Relaxed structures: La5Si2Te

One point defect at a time was put into La5Si2Te: Te-on-Si antisite (site 1 of 2); La vacancy (site 2 of 3). The perfect cell has 32 atoms. Its lattice was held, and the atoms relaxed.

A neutral Te-on-Si antisite (site 1 of 2) in La5Si2Te (Fmmm), 32-atom cell, relaxed in PBEsol:
{"group": "Amm2", "cell": {"a": 11.269, "b": 14.203, "c": 11.273}, "sites": [["La", "4c", 0.2408, 0, 0.0054], ["La", "4c", 0.2467, 0, 0.5007], ["La", "4d", 0, 0.1402, 0.5783], ["La", "4d", 0, 0.1402, 0.9212], ["La", "4e", 0.5, 0.1456, 0.4094], ["La", "4e", 0.5, 0.1512, 0.0984], ["La", "8f", 0.1689, 0.142, 0.2501], ["La", "8f", 0.3324, 0.1364, 0.7443], ["Si", "2a", 0, 0, 0.1333], ["Si", "2a", 0, 0, 0.3677], ["Si", "2b", 0.5, 0, 0.6009], ["Si", "4c", 0.119, 0, 0.7504], ["Si", "4c", 0.3783, 0, 0.2495], ["Te", "2b", 0.5, 0, 0.8977], ["Te", "8f", 0.2499, 0.2486, 0.999]]}

A neutral Te-on-Si antisite (site 1 of 2) in La5Si2Te (Fmmm), 32-atom cell, relaxed in r2SCAN (doubtful: this method may have relaxed the cell to another structure than the given one):
{"group": "Amm2", "cell": {"a": 11.775, "b": 14.006, "c": 11.775}, "sites": [["La", "4c", 0.2448, 0, 0.0028], ["La", "4c", 0.2496, 0, 0.5014], ["La", "4d", 0, 0.1376, 0.6058], ["La", "4d", 0, 0.1381, 0.8953], ["La", "4e", 0.5, 0.1373, 0.3963], ["La", "4e", 0.5, 0.1409, 0.1137], ["La", "8f", 0.1446, 0.1352, 0.2505], ["La", "8f", 0.3451, 0.1438, 0.7422], ["Si", "2a", 0, 0, 0.0925], ["Si", "2a", 0, 0, 0.409], ["Si", "2b", 0.5, 0, 0.5964], ["Si", "4c", 0.1565, 0, 0.7519], ["Si", "4c", 0.3442, 0, 0.251], ["Te", "2b", 0.5, 0, 0.8995], ["Te", "8f", 0.2502, 0.2491, 0.9988]]}

A neutral La vacancy (site 2 of 3) in La5Si2Te (Fmmm), 32-atom cell, relaxed in PBEsol:
31
Lattice="-3.9855 -3.9855 -7.1015 -3.9855 -3.9855 7.1015 -7.9684 7.9684 0" pbc="T T T"
La -8.276 0.205 -6.564
La -11.748 3.677 -6.564
La -5.159 -1.174 -5.037
Te -4.039 -3.831 -3.337
Te -7.815 -0.054 -3.337
La -10.618 -1.365 -2.15
La -13.318 1.334 -2.15
La -9.378 2.575 -2.214
La -6.851 -2.867 -1.945
La -2.674 -1.169 -1.864
La -5.153 1.31 -1.864
Si -12.793 -0.84 -0.172
Si -10.988 0.964 -0.16
Si -7.074 3.027 -0.237
Si -8.926 4.879 -0.237
Si -6.835 -5.28 -0.018
Si -9.264 -2.851 -0.018
Si -5.189 -1.205 -0.035
La -8.005 0.026 0.051
Si -2.718 1.267 0.082
La -11.927 3.948 0.051
La -2.749 -1.248 1.835
La -5.232 1.235 1.835
La -9.272 2.681 1.872
La -6.82 -2.836 1.952
La -10.669 -1.249 2.027
La -13.202 1.284 2.027
Te -4.019 -3.957 3.465
Te -7.941 -0.034 3.465
La -10.545 1.408 5.01
La -5.236 -1.251 5.134

A neutral La vacancy (site 2 of 3) in La5Si2Te (Fmmm), 32-atom cell, relaxed in r2SCAN (doubtful: this method may have relaxed the cell to another structure than the given one):
31
Lattice="-4.1632 -4.1632 -7.0029 -4.1632 -4.1632 7.0029 -8.3264 8.3264 0" pbc="T T T"
La -8.525 0.145 -6.637
La -12.345 3.965 -6.637
La -5.307 -1.144 -5.049
Te -4.19 -4.043 -3.347
Te -8.206 -0.027 -3.347
La -11.135 -1.353 -2.157
La -13.843 1.355 -2.157
La -7.194 -3.031 -1.964
La -9.661 2.829 -1.975
La -2.956 -1.138 -1.862
La -5.301 1.207 -1.862
Si -13.401 -0.911 -0.152
Si -7.029 -5.545 -0.05
Si -9.709 -2.866 -0.05
Si -5.549 -1.386 -0.06
Si -11.45 1.04 -0.132
Si -7.07 2.839 -0.133
Si -9.651 5.419 -0.133
Si -2.783 1.38 0.045
La -8.376 -0.012 0.081
La -12.502 4.113 0.081
La -9.502 2.987 1.679
La -3.076 -1.193 1.761
La -5.356 1.088 1.761
La -7.201 -3.037 1.913
La -11.158 -1.289 2.034
La -13.778 1.332 2.034
Te -8.349 -0.009 3.551
Te -12.499 4.14 3.551
La -5.391 -1.227 5.069
La -11.207 1.283 5.176
